Relaxed structures: WMo3Se8

Biaxial strain was applied to WMo3Se8 in the (010) plane. Positive strain is tensile. Indices refer to the conventional cell of the ordered crystal (Pmm2). On the hexagonal axes of the simpler crystal in which Mo and W aren't told apart, (010) is of the type {0001}. The atoms and the rest of the lattice relaxed, so that the only stress is the imposed one.

WMo3Se8 (Pmm2), relaxed in optB88-vdW (CP2K):
{"group": "Pmm2", "cell": {"a": 3.345, "b": 13.26, "c": 5.796}, "sites": [["Mo", "1a", 0, 0, 0.3338], ["Mo", "1c", 0.5, 0, 0.8338], ["Mo", "1d", 0.5, 0.5, 0.1674], ["Se", "2g", 0, 0.1266, 0.6671], ["Se", "2g", 0, 0.373, 0.3334], ["Se", "2h", 0.5, 0.1266, 0.1671], ["Se", "2h", 0.5, 0.3734, 0.8324], ["W", "1b", 0, 0.5, 0.6648]]}

WMo3Se8 (Pmm2), -1.5% biaxial strain in the (010) plane, relaxed in r2SCAN+rVV10 (VASP):
{"group": "Pmm2", "cell": {"a": 3.261, "b": 13.208, "c": 5.649}, "sites": [["Mo", "1a", 0, 0, 0.3333], ["Mo", "1c", 0.5, 0, 0.8333], ["Mo", "1d", 0.5, 0.5, 0.1677], ["Se", "2g", 0, 0.1269, 0.6666], ["Se", "2g", 0, 0.3727, 0.3333], ["Se", "2h", 0.5, 0.1269, 0.1667], ["Se", "2h", 0.5, 0.3729, 0.8335], ["W", "1b", 0, 0.5, 0.6656]]}

WMo3Se8 (Pmm2), -1.5% biaxial strain in the (010) plane, relaxed in rev-vdW-DF2 (VASP):
{"group": "Pmm2", "cell": {"a": 3.253, "b": 13.131, "c": 5.636}, "sites": [["Mo", "1a", 0, 0, 0.3334], ["Mo", "1c", 0.5, 0, 0.8334], ["Mo", "1d", 0.5, 0.5, 0.1675], ["Se", "2g", 0, 0.1291, 0.6666], ["Se", "2g", 0, 0.3705, 0.333], ["Se", "2h", 0.5, 0.1291, 0.1667], ["Se", "2h", 0.5, 0.3706, 0.8337], ["W", "1b", 0, 0.5, 0.6657]]}

WMo3Se8 (Pmm2), -1.5% biaxial strain in the (010) plane, relaxed in optB88-vdW (CP2K):
{"group": "Pmm2", "cell": {"a": 3.295, "b": 13.362, "c": 5.709}, "sites": [["Mo", "1a", 0, 0, 0.3328], ["Mo", "1c", 0.5, 0, 0.8328], ["Mo", "1d", 0.5, 0.5, 0.1684], ["Se", "2g", 0, 0.127, 0.6662], ["Se", "2g", 0, 0.3726, 0.3341], ["Se", "2h", 0.5, 0.127, 0.1662], ["Se", "2h", 0.5, 0.373, 0.8336], ["W", "1b", 0, 0.5, 0.6659]]}

WMo3Se8 (Pmm2), -0.75% biaxial strain in the (010) plane, relaxed in r2SCAN+rVV10 (VASP):
{"group": "Pmm2", "cell": {"a": 3.285, "b": 13.158, "c": 5.692}, "sites": [["Mo", "1a", 0, 0, 0.3333], ["Mo", "1c", 0.5, 0, 0.8333], ["Mo", "1d", 0.5, 0.5, 0.1678], ["Se", "2g", 0, 0.1267, 0.6666], ["Se", "2g", 0, 0.3729, 0.3334], ["Se", "2h", 0.5, 0.1267, 0.1666], ["Se", "2h", 0.5, 0.3732, 0.8334], ["W", "1b", 0, 0.5, 0.6655]]}

WMo3Se8 (Pmm2), -0.75% biaxial strain in the (010) plane, relaxed in rev-vdW-DF2 (VASP):
{"group": "Pmm2", "cell": {"a": 3.278, "b": 13.084, "c": 5.679}, "sites": [["Mo", "1a", 0, 0, 0.3334], ["Mo", "1c", 0.5, 0, 0.8334], ["Mo", "1d", 0.5, 0.5, 0.1675], ["Se", "2g", 0, 0.1289, 0.6667], ["Se", "2g", 0, 0.3707, 0.3331], ["Se", "2h", 0.5, 0.1289, 0.1667], ["Se", "2h", 0.5, 0.3708, 0.8336], ["W", "1b", 0, 0.5, 0.6657]]}

WMo3Se8 (Pmm2), -0.75% biaxial strain in the (010) plane, relaxed in optB88-vdW (CP2K):
{"group": "Pmm2", "cell": {"a": 3.32, "b": 13.31, "c": 5.753}, "sites": [["Mo", "1a", 0, 0, 0.3328], ["Mo", "1c", 0.5, 0, 0.8328], ["Mo", "1d", 0.5, 0.5, 0.1685], ["Se", "2g", 0, 0.1268, 0.6661], ["Se", "2g", 0, 0.3728, 0.3343], ["Se", "2h", 0.5, 0.1268, 0.1661], ["Se", "2h", 0.5, 0.3732, 0.8336], ["W", "1b", 0, 0.5, 0.6659]]}

WMo3Se8 (Pmm2), +0.75% biaxial strain in the (010) plane, relaxed in r2SCAN+rVV10 (VASP):
{"group": "Pmm2", "cell": {"a": 3.335, "b": 13.067, "c": 5.778}, "sites": [["Mo", "1a", 0, 0, 0.3333], ["Mo", "1c", 0.5, 0, 0.8333], ["Mo", "1d", 0.5, 0.5, 0.1679], ["Se", "2g", 0, 0.1263, 0.6666], ["Se", "2g", 0, 0.3733, 0.3337], ["Se", "2h", 0.5, 0.1263, 0.1666], ["Se", "2h", 0.5, 0.3736, 0.8331], ["W", "1b", 0, 0.5, 0.6655]]}

WMo3Se8 (Pmm2), +0.75% biaxial strain in the (010) plane, relaxed in rev-vdW-DF2 (VASP):
{"group": "Pmm2", "cell": {"a": 3.328, "b": 12.991, "c": 5.765}, "sites": [["Mo", "1a", 0, 0, 0.3333], ["Mo", "1c", 0.5, 0, 0.8334], ["Mo", "1d", 0.5, 0.5, 0.1676], ["Se", "2g", 0, 0.1284, 0.6666], ["Se", "2g", 0, 0.3711, 0.3333], ["Se", "2h", 0.5, 0.1284, 0.1667], ["Se", "2h", 0.5, 0.3713, 0.8334], ["W", "1b", 0, 0.5, 0.6656]]}

WMo3Se8 (Pmm2), +0.75% biaxial strain in the (010) plane, relaxed in optB88-vdW (CP2K):
{"group": "Pmm2", "cell": {"a": 3.37, "b": 13.209, "c": 5.84}, "sites": [["Mo", "1a", 0, 0, 0.3338], ["Mo", "1c", 0.5, 0, 0.8338], ["Mo", "1d", 0.5, 0.5, 0.1675], ["Se", "2g", 0, 0.1265, 0.6671], ["Se", "2g", 0, 0.3732, 0.3335], ["Se", "2h", 0.5, 0.1265, 0.1671], ["Se", "2h", 0.5, 0.3736, 0.8323], ["W", "1b", 0, 0.5, 0.6648]]}

WMo3Se8 (Pmm2), +1.5% biaxial strain in the (010) plane, relaxed in r2SCAN+rVV10 (VASP):
{"group": "Pmm2", "cell": {"a": 3.36, "b": 13.021, "c": 5.821}, "sites": [["Mo", "1a", 0, 0, 0.3333], ["Mo", "1c", 0.5, 0, 0.8333], ["Mo", "1d", 0.5, 0.5, 0.1679], ["Se", "2g", 0, 0.1261, 0.6666], ["Se", "2g", 0, 0.3735, 0.3338], ["Se", "2h", 0.5, 0.1261, 0.1666], ["Se", "2h", 0.5, 0.3738, 0.833], ["W", "1b", 0, 0.5, 0.6654]]}

WMo3Se8 (Pmm2), +1.5% biaxial strain in the (010) plane, relaxed in rev-vdW-DF2 (VASP):
{"group": "Pmm2", "cell": {"a": 3.352, "b": 12.947, "c": 5.808}, "sites": [["Mo", "1a", 0, 0, 0.3333], ["Mo", "1c", 0.5, 0, 0.8333], ["Mo", "1d", 0.5, 0.5, 0.1677], ["Se", "2g", 0, 0.1282, 0.6666], ["Se", "2g", 0, 0.3714, 0.3334], ["Se", "2h", 0.5, 0.1282, 0.1667], ["Se", "2h", 0.5, 0.3715, 0.8333], ["W", "1b", 0, 0.5, 0.6655]]}

WMo3Se8 (Pmm2), +1.5% biaxial strain in the (010) plane, relaxed in optB88-vdW (CP2K):
{"group": "Pmm2", "cell": {"a": 3.395, "b": 13.159, "c": 5.883}, "sites": [["Mo", "1a", 0, 0, 0.3339], ["Mo", "1c", 0.5, 0, 0.8339], ["Mo", "1d", 0.5, 0.5, 0.1675], ["Se", "2g", 0, 0.1264, 0.6672], ["Se", "2g", 0, 0.3733, 0.3336], ["Se", "2h", 0.5, 0.1264, 0.1672], ["Se", "2h", 0.5, 0.3737, 0.8321], ["W", "1b", 0, 0.5, 0.6647]]}

WMo3Se8 (Pmm2), +1.5% biaxial strain in the (010) plane, other dimensions held, relaxed in r2SCAN+rVV10 (VASP):
{"group": "Pmm2", "cell": {"a": 3.36, "b": 13.115, "c": 5.821}, "sites": [["Mo", "1a", 0, 0, 0.3332], ["Mo", "1c", 0.5, 0, 0.8332], ["Mo", "1d", 0.5, 0.5, 0.168], ["Se", "2g", 0, 0.1253, 0.6665], ["Se", "2g", 0, 0.3744, 0.3339], ["Se", "2h", 0.5, 0.1253, 0.1665], ["Se", "2h", 0.5, 0.3746, 0.8331], ["W", "1b", 0, 0.5, 0.6655]]}

WMo3Se8 (Pmm2), +1.5% biaxial strain in the (010) plane, other dimensions held, relaxed in rev-vdW-DF2 (VASP):
{"group": "Pmm2", "cell": {"a": 3.352, "b": 13.038, "c": 5.808}, "sites": [["Mo", "1a", 0, 0, 0.3333], ["Mo", "1c", 0.5, 0, 0.8333], ["Mo", "1d", 0.5, 0.5, 0.1677], ["Se", "2g", 0, 0.1274, 0.6666], ["Se", "2g", 0, 0.3722, 0.3335], ["Se", "2h", 0.5, 0.1274, 0.1666], ["Se", "2h", 0.5, 0.3724, 0.8334], ["W", "1b", 0, 0.5, 0.6656]]}

WMo3Se8 (Pmm2), +1.5% biaxial strain in the (010) plane, other dimensions held, relaxed in optB88-vdW (CP2K):
{"group": "Pmm2", "cell": {"a": 3.395, "b": 13.259, "c": 5.883}, "sites": [["Mo", "1a", 0, 0, 0.3335], ["Mo", "1c", 0.5, 0, 0.8336], ["Mo", "1d", 0.5, 0.5, 0.1678], ["Se", "2g", 0, 0.1255, 0.6668], ["Se", "2g", 0, 0.3742, 0.3339], ["Se", "2h", 0.5, 0.1255, 0.1669], ["Se", "2h", 0.5, 0.3746, 0.8324], ["W", "1b", 0, 0.5, 0.665]]}
